Crystal record: In2Sc3AlN6 (Cm)

In2Sc3AlN6 was derived from In2Ga3AlN6 (Cm; itself made from GaN by substitution) by replacing Ga by Sc.

We optimised the atoms and lattice with plane-wave PBEsol in VASP, keeping the symmetry. We then ran r2SCAN (GPAW) on the result. For comparison we relaxed it with the machine-learned potential SevenNet-l3i5.

Computing times, on virtual CPUs of a shared server
Method | k-points | One run
PBEsol (VASP) | 7×7×3 | not given
r2SCAN (GPAW) | 7×7×3 | 21 min on 8 CPUs
SevenNet-l3i5 | n/a | under 1 s on 1 CPU
One run is the wall time to compute the 12-atom cell from scratch, at fixed geometry with those k-points, plus any analysis of its bands, orbitals and charges, which differs between methods.

Property | Method and value
Band gap (eV) | PBEsol gives 1.75, r2SCAN gives 2.22
Formation energy (eV/atom) | PBEsol gives −1.121, SevenNet-l3i5 gives −1.022
Volume per atom (Å³) | PBEsol gives 13.65, SevenNet-l3i5 gives 14.24
Bulk modulus (GPa) | SevenNet-l3i5 gives 122
Harmonic-mean electron mass (m_e) | PBEsol gives 0.304
Harmonic-mean hole mass (m_e) | PBEsol gives 0.73

In PBEsol the gap is direct; the valence edge is mainly N p.

At 0 K, SevenNet-l3i5 finds no imaginary vibration in a supercell of 24 atoms.

The crystal is monoclinic (Cm). Its primitive cell in extended XYZ format, in Å:
12
Lattice="0 -3.5025 0 -5.9294 1.7513 -0.3159 1.618 0 -7.8028" pbc="T T T"
N -2.451 0 -3.307
N -4.879 -1.751 -2.963
N -3.61 -1.751 -6.155
N -0.599 -1.751 -5.469
N -1.173 -1.751 -0.575
N -3.89 0 -0.502
Al -4.104 0 -2.374
Sc -2.443 -1.751 -4.421
Sc -4.052 0 -7.211
Sc -1.434 -1.751 -7.479
In 0.38 0 -4.717
In -0.982 0 -1.747

Al has 4 N at 1.88 to 2.00 Å; In has 4 N at 2.12 to 2.24 Å.